Computed properties of LiMgPdSn (P4222)

This crystal was built from LiMgPdSn (F-43m) by rearranging the Li and Pd atoms into a pattern of space group P4222.

How was it computed?
The geometry is from r2SCAN (VASP, 520 eV cutoff) under symmetry constraints. Values from the machine-learned potential PET-OMat-S follow a separate relaxation.

Computing times, on virtual CPUs of a shared Intel Xeon server
Method | k-points | One run
r2SCAN (VASP) | 5×5×5 | not given
r2SCAN (GPAW) | 5×5×5 | 18 min on 8 CPUs
PET-OMat-S | n/a | under 1 s on 1 CPU
One run is the wall time to compute the 16-atom cell from scratch, at fixed geometry with those k-points, plus any analysis of its bands, orbitals and charges, which differs between methods.

The density of states is a broadened average over interpolated bands, and can be 20% or more from the value at the Fermi level itself. The k-mesh alone can make changes of about 3% in the density of states, so its trend here is hardly resolved.

Where are the atoms?
Tetragonal, P4222 (No. 93), with a = 6.528 Å, c = 6.441 Å
Li 2d (1/2, 0, 0), 2a (0, 0, 0)
Pd 2b (1/2, 1/2, 0), 2c (0, 1/2, 0)
Mg 4o (0.263, 0.737, 1/4)
Sn 4n (0.248, 0.248, 1/4)

What is known of its stability?
At 0 K, PET-OMat-S finds no imaginary vibration at the zone centre. In r2SCAN another ordering, of space group F-43m, lies 77 meV/atom lower.

What does the calculation predict?
Formation energy (eV/atom): r2SCAN gives −0.530, PET-OMat-S gives −0.522
Volume per atom (Å³): r2SCAN gives 17.15, PET-OMat-S gives 17.63
Bulk modulus (GPa): PET-OMat-S gives 63
Density of states within 0.4 eV of E_F (states/eV per atom): r2SCAN gives 0.27

It has no band gap in r2SCAN, and the states at the Fermi level are mainly Pd d and Sn p.

What has been measured?
A sample of this composition has been made, with a cell that fits F-43m (Jomaa, 2023).